Crystal record: Sc2Mn2Al (Immm)

This crystal was derived from Sc2Co2Al (Immm) by replacing Co by Mn.

We optimised the atoms and lattice with plane-wave PBEsol, keeping the symmetry. For comparison we relaxed it with the machine-learned potential MACE-MPA-0.

Computing times, on virtual CPUs of a shared Intel Xeon server
Method | k-points | One run
PBEsol | 11×11×11 | 1.8 min on 2 CPUs
MACE-MPA-0 | n/a | under 1 s on 1 CPU
PBEsol+DMFT (w2dynamics) | 8×8×8 | not given
One run is the wall time to compute the 5-atom cell from scratch, at fixed geometry with those k-points, plus any analysis of its bands, orbitals and charges, which differs between methods. DMFT's k-points and times are for primitive cells, which can have fewer atoms, and one run covers its bands and all the iterations of its loop.

The formation energy's elemental references include antiferromagnetic fcc Mn. The density of states is a broadened average over interpolated bands, and can be 20% or more from the value at the Fermi level itself. The spins were started parallel, and another order may lie lower.

data_Sc2Mn2Al
_symmetry_space_group_name_H-M 'Immm'
_symmetry_Int_Tables_number 71
_cell_length_a 4.14
_cell_length_b 4.905
_cell_length_c 7.898
_cell_angle_alpha 90
_cell_angle_beta 90
_cell_angle_gamma 90
loop_
_atom_site_label
_atom_site_fract_x
_atom_site_fract_y
_atom_site_fract_z
Al1 0.5 0 0
Sc1 0 0 0.2995
Mn1 0 0.2868 0

Property | PBEsol | MACE-MPA-0
Formation energy (eV/atom) | −0.109 | −0.197
Spin moment per atom (μB) | 0.07 | n/a
Volume per atom (Å³) | 16.04 | 16.81
Bulk modulus (GPa) | n/a | 86
Density of states at E_F (states/eV per atom) | 1.06 | n/a

It has no band gap in PBEsol, and the states at the Fermi level are mainly Mn d and Sc d. r2SCAN in a DFT program has no result, as it relaxes the crystal to another structure. Dynamical mean-field theory (PBEsol+DMFT in w2dynamics; U = 6 eV and J = 0.76 eV on Mn d) describes the paramagnet at 600 K. Such results depend on U and J. The paramagnet is a Fermi liquid. It has a mass enhancement of 1.7 and unscreened d moments of up to 0.8 μB.

At 0 K, MACE-MPA-0 finds it unstable, with imaginary vibration in a supercell of 40 atoms (down to 68i cm⁻¹).